Computed properties of Li3Ru3PdO8 (R-3m)

This crystal was derived from Li3Fe3NiO8 (R-3m) by replacing Ni by Pd, then replacing Fe by Ru.

How was it computed?
Structure relaxed by r2SCAN in the program VASP. Relaxed separately: PBEsol (Quantum ESPRESSO) and the machine-learned potential PET-OMat-S.

Computing times, on virtual CPUs of a shared Intel Xeon server
Method | k-points | One run
r2SCAN (VASP) | 6×6×6 | not given
PBEsol (Quantum ESPRESSO) | 6×6×6 | 2.3 min on 8 CPUs
SCAN (VASP) | 6×6×6 | not given
PET-OMat-S | n/a | under 1 s on 1 CPU
One run is the wall time to compute the 15-atom cell from scratch, at fixed geometry with those k-points, plus any analysis of its bands, orbitals and charges, which differs between methods.

r2SCAN tends to overstate a metal's moments. r2SCAN often misses the gap of magnetic compounds like this one. The spins were started parallel, and another order may lie lower. A review of the runs doubts the spin moment per atom, band gap and formation energy from SCAN (VASP), as the run may have ended in a false, metastable or unconverged electronic or spin state.

What does the calculation predict?
Formation energy (eV/atom): r2SCAN gives −1.289, PBEsol gives −1.121
Spin moment per atom (μB): r2SCAN gives 0.20, PBEsol gives 0.20
Volume per atom (Å³): r2SCAN gives 10.06, PBEsol gives 9.97, PET-OMat-S gives 10.38
Bulk modulus (GPa): PET-OMat-S gives 101

It has no band gap in r2SCAN, and the states at the Fermi level are mainly Ru d. SCAN in the program VASP disagrees on the spin moment per atom, giving 0.00 μB.

What is known of its stability?
At 0 K, PET-OMat-S finds it unstable, with imaginary vibration at the zone centre (down to 145i cm⁻¹).

Where are the atoms?
data_Li3Ru3PdO8
_symmetry_space_group_name_H-M 'R-3m'
_symmetry_Int_Tables_number 166
_cell_length_a 6.014
_cell_length_b 6.014
_cell_length_c 14.458
_cell_angle_alpha 90
_cell_angle_beta 90
_cell_angle_gamma 120
loop_
_atom_site_label
_atom_site_fract_x
_atom_site_fract_y
_atom_site_fract_z
Li1 0 0.5 0.5
O1 0 0 0.2528
O2 0.1636 0.3271 0.0754
Ru1 0 0.5 0
Pd1 0 0 0